Cu4AgSn (C2/m)

Cu4AgSn was modelled from Cu4ZnGa (C2/m) by replacing Ga by Ge, then replacing Ge by Sn, then replacing Zn by Ag.

We optimised the atoms and lattice with plane-wave r2SCAN in VASP, keeping the symmetry. For comparison we relaxed it with PBEsol (VASP) and the machine-learned potential PET-MAD-S 1.6.

Computing times, on virtual CPUs of a shared Intel Xeon server
Method | k-points | One run
r2SCAN (VASP) | 11×11×11 | not given
r2SCAN (GPAW) | 11×11×11 | 17 min on 8 CPUs
PBEsol (VASP) | 11×11×11 | not given
PET-MAD-S 1.6 | n/a | under 1 s on 1 CPU
One run is the wall time to compute the 6-atom cell from scratch, at fixed geometry with those k-points, plus any analysis of its bands, orbitals and charges, which differs between methods.

The density of states is a broadened average over interpolated bands, and can be 20% or more from the value at the Fermi level itself.

Property | Method and value
Formation energy (eV/atom) | r2SCAN gives 0.087, PBEsol gives 0.040, PET-MAD-S 1.6 gives 0.086
Volume per atom (Å³) | r2SCAN gives 14.22, PBEsol gives 13.96, PET-MAD-S 1.6 gives 14.18
Bulk modulus (GPa) | PET-MAD-S 1.6 gives 113
Density of states at E_F (states/eV per atom) | r2SCAN gives 0.27, PBEsol gives 0.29

It has no band gap in r2SCAN.

At 0 K, PET-MAD-S 1.6 finds a vibration that is very soft or unstable. In r2SCAN it is unstable against its elements.

The crystal is monoclinic (C2/m). Its primitive cell in fractional coordinates:
a, b, c = 3.508, 4.831, 6.286 Å; α, β, γ = 59.95°, 73.8°, 68.71°
Cu 0.3225 0.5083 0.8468
Cu 0.6775 0.4917 0.1532
Cu 0.3184 0.0315 0.3316
Cu 0.6816 0.9685 0.6684
Ag 0 0 0
Sn 0 0.5 0.5